Relaxed structures: Sc7InN8

Biaxial strain was applied to Sc7InN8 in the (010) plane. Positive strain is tensile. Indices refer to the conventional cell of the ordered crystal (C2/m). On the cubic axes of the simpler crystal in which Sc and In aren't told apart, (010) is of the type {110}. The atoms and the rest of the lattice relaxed, so that the only stress is the imposed one.

Sc7InN8 (C2/m), -1% biaxial strain in the (010) plane, relaxed in PBE:
{"group": "C2/m", "cell": {"a": 11.006, "b": 6.448, "c": 5.502, "beta": 109.51}, "sites": [["In", "2d", 0, 0.5, 0.5], ["N", "4i", 0.1253, 0, 0.2531], ["N", "4i", 0.1276, 0.5, 0.241], ["N", "8j", 0.1278, 0.2424, 0.7556], ["Sc", "2c", 0, 0, 0.5], ["Sc", "4f", 0.25, 0.25, 0.5], ["Sc", "4g", 0, 0.2498, 0], ["Sc", "4i", 0.2496, 0, 0.9996]]}

Sc7InN8 (C2/m), -0.5% biaxial strain in the (010) plane, relaxed in PBE:
{"group": "C2/m", "cell": {"a": 11.062, "b": 6.431, "c": 5.53, "beta": 109.51}, "sites": [["In", "2d", 0, 0.5, 0.5], ["N", "4i", 0.1252, 0, 0.2531], ["N", "4i", 0.1277, 0.5, 0.2409], ["N", "8j", 0.1278, 0.2426, 0.7556], ["Sc", "2c", 0, 0, 0.5], ["Sc", "4f", 0.25, 0.25, 0.5], ["Sc", "4g", 0, 0.2498, 0], ["Sc", "4i", 0.2495, 0, 0.9992]]}

Sc7InN8 (C2/m), +0.5% biaxial strain in the (010) plane, relaxed in PBE:
{"group": "C2/m", "cell": {"a": 11.173, "b": 6.4, "c": 5.586, "beta": 109.51}, "sites": [["In", "2d", 0, 0.5, 0.5], ["N", "4i", 0.125, 0, 0.2532], ["N", "4i", 0.128, 0.5, 0.2406], ["N", "8j", 0.1278, 0.2429, 0.7555], ["Sc", "2c", 0, 0, 0.5], ["Sc", "4f", 0.25, 0.25, 0.5], ["Sc", "4g", 0, 0.2497, 0], ["Sc", "4i", 0.2494, 0, 0.9985]]}

Sc7InN8 (C2/m), +1% biaxial strain in the (010) plane, relaxed in PBE:
{"group": "C2/m", "cell": {"a": 11.229, "b": 6.385, "c": 5.613, "beta": 109.51}, "sites": [["In", "2d", 0, 0.5, 0.5], ["N", "4i", 0.1248, 0, 0.2532], ["N", "4i", 0.1281, 0.5, 0.2405], ["N", "8j", 0.1278, 0.243, 0.7554], ["Sc", "2c", 0, 0, 0.5], ["Sc", "4f", 0.25, 0.25, 0.5], ["Sc", "4g", 0, 0.2497, 0], ["Sc", "4i", 0.2494, 0, 0.9981]]}

Sc7InN8 (C2/m), +1% biaxial strain in the (010) plane, other dimensions held, relaxed in PBE:
{"group": "C2/m", "cell": {"a": 11.229, "b": 6.415, "c": 5.613, "beta": 109.51}, "sites": [["In", "2d", 0, 0.5, 0.5], ["N", "4i", 0.1249, 0, 0.2532], ["N", "4i", 0.1281, 0.5, 0.2406], ["N", "8j", 0.1278, 0.2429, 0.7555], ["Sc", "2c", 0, 0, 0.5], ["Sc", "4f", 0.25, 0.25, 0.5], ["Sc", "4g", 0, 0.2497, 0], ["Sc", "4i", 0.2494, 0, 0.9981]]}
